Crystal record: Sc2V3Fe (P63/mmc)

This crystal was built from Sc2Mn3Fe (P63/mmc) by replacing Mn by V.

How was it computed?
PBEsol: plane-wave DFT, gave the structure
HSE06: hybrid DFT, relaxed for itself
r2SCAN: meta-GGA DFT, relaxed for itself

Computing times, on virtual CPUs of a shared AMD EPYC server
Method | k-points | One run
PBEsol | 7×7×4 | 29 s on 1 CPU
r2SCAN | 7×7×4 | 33 s on 1 CPU
HSE06 | 7×7×4 | 41 s on 8 CPUs
One run is the wall time to compute the 12-atom cell from scratch, at fixed geometry with those k-points, plus any analysis of its bands, orbitals and charges, which differs between methods.

A machine-learned potential finds that this structure, once disturbed, distorts and gains at least 9 meV per atom. The properties listed below are for a state with no moment on Fe. HSE06 tends to make a metal's bands too wide and its moments too large, so a GGA is often nearer to measurement. The density of states is a broadened average over interpolated bands, and can be 20% or more from the value at the Fermi level itself.

What does the calculation predict?
Formation energy (eV/atom): PBEsol gives 0.030, HSE06 gives 0.310, r2SCAN gives 0.149
Volume per atom (Å³): PBEsol gives 15.24, HSE06 gives 15.62, r2SCAN gives 15.73
Density of states within 0.4 eV of E_F (states/eV per atom): PBEsol gives 1.55, HSE06 gives 1.05, r2SCAN gives 1.47
Highest phonon at Γ (cm⁻¹): PBEsol gives 297, r2SCAN gives 283

It has no band gap in PBEsol, and the states at the Fermi level are mainly V d and Sc d. It has none in HSE06 either. The machine-learned potential SevenNet-l3i5 has no result, as it relaxes the crystal to another structure.

What is known of its stability?
At 0 K, PBEsol finds it unstable against strain. In PBEsol it is unstable against its elements.

Where are the atoms?
The crystal is hexagonal, P63/mmc (No. 194), with a = 5.185 Å, c = 7.857 Å. Its sites are Sc 4f (1/3, 2/3, 0.061); V 6h (0.3312, 0.1656, 1/4); Fe 2a (0, 0, 0).